Relaxed structures: CaNi3Si2

In CaNi3Si2, one Si atom in 12 was replaced by Zn or Ge. All runs used one cell of 36 atoms, in which the atoms and the lattice relaxed.

CaNi3Si2 (P6/mmm), relaxed in HSE06:
{"group": "P6/mmm", "cell": {"a": 5.242, "c": 3.516}, "sites": [["Ca", "1a", 0, 0, 0], ["Ni", "3g", 0, 0.5, 0.5], ["Si", "2c", "1/3", "2/3", 0]]}

Zn substituting for Si in CaNi3Si2 (P6/mmm), 1 in 12, relaxed in r2SCAN:
{"group": "R32", "cell": {"a": 8.972, "c": 21.496}, "sites": [["Ca", "9d", 0, 0.669, 0], ["Ca", "9e", 0, 0.6637, 0.5], ["Ni", "18f", 0.0012, 0.1717, 0.0865], ["Ni", "18f", 0.002, 0.1662, 0.4157], ["Ni", "18f", 0.0032, 0.168, 0.2494], ["Si", "3b", 0, 0, 0.5], ["Si", "6c", 0, 0, 0.1661], ["Si", "6c", 0, 0, 0.3322], ["Si", "9d", 0, 0.3319, 0], ["Si", "9e", 0, 0.3262, 0.5], ["Zn", "3a", 0, 0, 0]]}

Zn substituting for Si in CaNi3Si2 (P6/mmm), 1 in 12, relaxed in PBEsol:
{"group": "R32", "cell": {"a": 8.906, "c": 21.55}, "sites": [["Ca", "9d", 0, 0.6692, 0], ["Ca", "9e", 0, 0.6642, 0.5], ["Ni", "18f", 0.0009, 0.1711, 0.0863], ["Ni", "18f", 0.002, 0.1664, 0.4159], ["Ni", "18f", 0.0029, 0.1679, 0.2495], ["Si", "3b", 0, 0, 0.5], ["Si", "6c", 0, 0, 0.1663], ["Si", "6c", 0, 0, 0.3325], ["Si", "9d", 0, 0.332, 0], ["Si", "9e", 0, 0.3273, 0.5], ["Zn", "3a", 0, 0, 0]]}

Zn substituting for Si in CaNi3Si2 (P6/mmm), 1 in 12, relaxed in HSE06:
{"group": "R32", "cell": {"a": 9.102, "c": 21.164}, "sites": [["Ca", "9d", 0, 0.6617, 0], ["Ca", "9e", 0, 0.6683, 0.5], ["Ni", "18f", 0.002, 0.1653, 0.9148], ["Ni", "18f", 0.0027, 0.1739, 0.5875], ["Ni", "18f", 0.0044, 0.169, 0.7486], ["Si", "3a", 0, 0, 0], ["Si", "6c", 0, 0, 0.1689], ["Si", "6c", 0, 0, 0.3344], ["Si", "9d", 0, 0.3212, 0], ["Si", "9e", 0, 0.3311, 0.5], ["Zn", "3b", 0, 0, 0.5]]}

Ge substituting for Si in CaNi3Si2 (P6/mmm), 1 in 12, relaxed in r2SCAN:
{"group": "R32", "cell": {"a": 8.979, "c": 21.477}, "sites": [["Ca", "9d", 0, 0.6668, 0], ["Ca", "9e", 0, 0.6659, 0.5], ["Ge", "3a", 0, 0, 0], ["Ni", "18f", 0.0002, 0.1695, 0.085], ["Ni", "18f", 0.001, 0.1666, 0.4165], ["Ni", "18f", 0.0012, 0.1669, 0.2501], ["Si", "3b", 0, 0, 0.5], ["Si", "6c", 0, 0, 0.1668], ["Si", "6c", 0, 0, 0.3332], ["Si", "9d", 0, 0.335, 0], ["Si", "9e", 0, 0.3314, 0.5]]}

Ge substituting for Si in CaNi3Si2 (P6/mmm), 1 in 12, relaxed in PBEsol:
{"group": "R32", "cell": {"a": 8.915, "c": 21.525}, "sites": [["Ca", "9d", 0, 0.6666, 0], ["Ca", "9e", 0, 0.666, 0.5], ["Ge", "3a", 0, 0, 0], ["Ni", "18f", 0.0001, 0.1693, 0.0849], ["Ni", "18f", 0.0009, 0.1666, 0.4165], ["Ni", "18f", 0.0011, 0.1669, 0.2501], ["Si", "3b", 0, 0, 0.5], ["Si", "6c", 0, 0, 0.1668], ["Si", "6c", 0, 0, 0.3333], ["Si", "9d", 0, 0.3348, 0], ["Si", "9e", 0, 0.3316, 0.5]]}

Ge substituting for Si in CaNi3Si2 (P6/mmm), 1 in 12, relaxed in HSE06:
{"group": "R32", "cell": {"a": 9.1, "c": 21.141}, "sites": [["Ca", "9d", 0, 0.6658, 0], ["Ca", "9e", 0, 0.6656, 0.5], ["Ge", "3a", 0, 0, 0], ["Ni", "18f", 0.0005, 0.1696, 0.0854], ["Ni", "18f", 0.0008, 0.1664, 0.4163], ["Ni", "18f", 0.0013, 0.1672, 0.2503], ["Si", "3b", 0, 0, 0.5], ["Si", "6c", 0, 0, 0.1671], ["Si", "6c", 0, 0, 0.3331], ["Si", "9d", 0, 0.3332, 0], ["Si", "9e", 0, 0.3306, 0.5]]}
